Computed properties of RbK4AuSb2 (R-3m)

This crystal was modelled from RbK4CuSb2 (R-3m) by replacing Cu by Au.

How was it computed?
HSE06: hybrid DFT (our DFT code), gave the structure
r2SCAN: meta-GGA DFT (our DFT code), relaxed for itself
PBEsol+D4+SOC: plane-wave DFT (our DFT code), relaxed for itself
SevenNet-0+D3(BJ): machine-learned potential, relaxed for itself

Computing times, on virtual CPUs of a shared AMD EPYC server
Method | k-points | One run
HSE06 (our DFT code) | 5×5×5 | 35 s on 6 CPUs
r2SCAN (our DFT code) | 5×5×5 | 48 s on 1 CPU
PBEsol+D4+SOC (our DFT code) | 5×5×5 | 53 s on 1 CPU
r2SCAN+D3(BJ) (GPAW) | 5×5×5 | not given
DD-PBE0 (VASP) | 3×3×3 | not given
SevenNet-0+D3(BJ) | n/a | under 1 s on 1 CPU
One run is the wall time to compute the 8-atom cell from scratch, at fixed geometry with those k-points, plus any analysis of its bands, orbitals and charges, which differs between methods. One run of DD-PBE0 (VASP) leaves out the run for its permittivity.

Where are the atoms?
The crystal is trigonal (R-3m). Its primitive cell in fractional coordinates:
a, b, c = 6.004, 6.004, 10.335 Å; α, β, γ = 106.88°, 90°, 60°
K 0.1319 0.7362 0.6044
K 0.8681 0.2638 0.3956
K 0.2822 0.4357 0.1536
K 0.7178 0.5643 0.8464
Au 0.5 0 0.5
Rb 0 0 0
Sb 0.4093 0.1815 0.7722
Sb 0.5907 0.8185 0.2278

What does the calculation predict?
Property | HSE06 | r2SCAN | PBEsol+D4+SOC | SevenNet-0+D3(BJ)
Band gap (eV) | 1.41 | 1.36 | 0.85 | n/a
Formation energy (eV/atom) | −0.528 | −0.605 | n/a | −0.483
Volume per atom (Å³) | 37.99 | 37.40 | 35.42 | 36.06
Bulk modulus (GPa) | n/a | n/a | 19 | 15
Harmonic-mean electron mass (m_e) | n/a | 0.227 | 0.209 | n/a
Harmonic-mean hole mass (m_e) | n/a | 0.80 | 0.62 | n/a
Shear modulus (GPa) | n/a | n/a | 6 | 6
Highest TO phonon at Γ (cm⁻¹) | 167 | 168 | 177 | 169

In HSE06 the gap is indirect.

What is known of its stability?
At 0 K, HSE06 finds no imaginary vibration at the zone centre.